Hexagonal Lu3NiPd2Pb3 from first principles

This crystal was built from LuNiPb (P-62m) by replacing 66.7% of the Ni by Pd in an ordered pattern.

Structure relaxed by r2SCAN in our DFT code. Relaxed separately: the hybrid HSE06 (our DFT code), PBEsol (our DFT code) and the machine-learned potential SevenNet-l3i5.

Computing times, on virtual CPUs of a shared Intel Xeon server
Method | k-points | One run
r2SCAN (our DFT code) | 5×5×9 | 3.5 min on 1 CPU
r2SCAN (VASP) | 5×5×9 | not given
PBEsol (our DFT code) | 5×5×9 | 3.1 min on 1 CPU
r2SCAN (our DFT code, second run) | 5×5×9 | 5.7 min on 2 CPUs
HSE06 (our DFT code) | 5×5×9 | 3.3 min on 12 CPUs
SevenNet-l3i5 | n/a | under 1 s on 1 CPU
One run is the wall time to compute the 9-atom cell from scratch, at fixed geometry with those k-points, plus any analysis of its bands, orbitals and charges, which differs between methods.

The properties listed below are for a state with no moment on Ni. HSE06 tends to make a metal's bands too wide and its moments too large, so a GGA is often nearer to measurement. The density of states is a broadened average over interpolated bands, and can be 20% or more from the value at the Fermi level itself.

data_Lu3NiPd2Pb3
_symmetry_space_group_name_H-M 'P-6'
_symmetry_Int_Tables_number 174
_cell_length_a 7.548
_cell_length_b 7.548
_cell_length_c 3.869
_cell_angle_alpha 90
_cell_angle_beta 90
_cell_angle_gamma 120
loop_
_atom_site_label
_atom_site_fract_x
_atom_site_fract_y
_atom_site_fract_z
Pd1 0 0 0
Pd2 0.6667 0.3333 0.5
Ni1 0.3333 0.6667 0.5
Lu1 0.0066 0.602 0
Pb1 0.0077 0.276 0.5

Method | Formation energy (eV/atom) | Volume per atom (Å³) | Bulk modulus (GPa) | Density of states within 0.4 eV of E_F (states/eV per atom)
r2SCAN | −0.632 | 21.21 | n/a | 0.40
HSE06 | −0.718 | 21.37 | n/a | 0.33
PBEsol | −0.589 | 20.73 | n/a | 0.41
SevenNet-l3i5 | −0.585 | 21.70 | 86 | n/a

It has no band gap in r2SCAN. It has none in HSE06 either.

At 0 K, SevenNet-l3i5 finds a vibration that is very soft or unstable. Its r2SCAN energy of mixing from LuNiPb and LuPdPb in the P-62m structure is +15 meV/atom.